Crystal record: MgCdZn6O8 (Pm)

This crystal was modelled from MgZn3O4 (Pm; itself made from ZnO by substitution) by replacing 50% of the Mg by Cd in an ordered pattern.

How was it computed?
Structure relaxed by r2SCAN in the program VASP. Also run on that structure: the hybrid HSE06+D3(BJ) (VASP). Relaxed separately: PBE (VASP).

Computing times, on virtual CPUs of a shared server
Method | k-points | One run
r2SCAN (VASP) | 4×8×3 | not given
r2SCAN (GPAW) | 4×8×3 | 46 min on 8 CPUs
PBE (VASP) | 4×8×3 | not given
rSCAN (VASP) | 4×8×3 | not given
HSE06+D3(BJ) (VASP) | 3×4×1 | not given
One run is the wall time to compute the 16-atom cell from scratch, at fixed geometry with those k-points, plus any analysis of its bands, orbitals and charges, which differs between methods.

Where are the atoms?
The crystal is monoclinic (Pm). Its primitive cell in extended XYZ format, in Å:
16
Lattice="5.7023 0 -0.0035 0 3.2768 0 -0.0064 0 10.6065" pbc="T T T"
O 4.75 1.638 4.882
O 1.068 1.638 1.93
O 4.785 1.638 9.95
O 0.956 1.638 7.327
O 1.907 0 4.661
O 3.649 0 1.838
O 1.869 0 9.931
O 3.787 0 7.381
Cd 4.747 1.638 2.69
Mg 0.978 1.638 10.56
Zn 4.762 1.638 7.96
Zn 0.979 1.638 5.342
Zn 1.888 0 2.647
Zn 3.775 0 10.489
Zn 1.89 0 7.968
Zn 3.768 0 5.403

What is known of its stability?
At 0 K, the machine-learned potential SevenNet-0 finds no imaginary vibration in a supercell of 32 atoms. Its r2SCAN energy of mixing from MgZn3O4 and CdZn3O4 in the Pm structure is +5 meV/atom.

What does the calculation predict?
Property | r2SCAN | HSE06+D3(BJ) | PBE
Band gap (eV) | 1.16 | 2.33 | 0.69
Formation energy (eV/atom) | −1.743 | n/a | −1.523
Volume per atom (Å³) | 12.39 | n/a | 12.91
Harmonic-mean electron mass (m_e) | 0.204 | n/a | 0.150
Harmonic-mean hole mass (m_e) | 0.72 | n/a | 0.55

In r2SCAN the gap is direct; the valence edge is mainly O p and Zn d; the conduction edge is mainly Zn s and O s.